Relaxed structures: SrPbTi2O6

In SrPbTi2O6, every Pb atom was replaced by Mg, Ge or Ba. Each began in the structure of SrPbTi2O6, and the atoms and the lattice relaxed within its symmetry.

BaSrTi2O6 (P4mm), relaxed in PBEsol (VASP):
{"group": "P4mm", "cell": {"a": 5.568, "c": 3.966}, "sites": [["Ba", "1a", 0, 0, 0.0434], ["O", "2c", 0, 0.5, 0.0271], ["O", "4d", 0.2539, 0.2539, 0.53], ["Sr", "1b", 0.5, 0.5, 0.052], ["Ti", "2c", 0, 0.5, 0.5554]]}

BaSrTi2O6 (P4mm), held on the lattice of SrPbTi2O6, relaxed in PBEsol (VASP):
{"group": "P4mm", "cell": {"a": 5.509, "c": 3.986}, "sites": [["Ba", "1a", 0, 0, 0.0441], ["O", "2c", 0, 0.5, 0.0263], ["O", "4d", 0.2538, 0.2538, 0.5289], ["Sr", "1b", 0.5, 0.5, 0.0535], ["Ti", "2c", 0, 0.5, 0.5573]]}
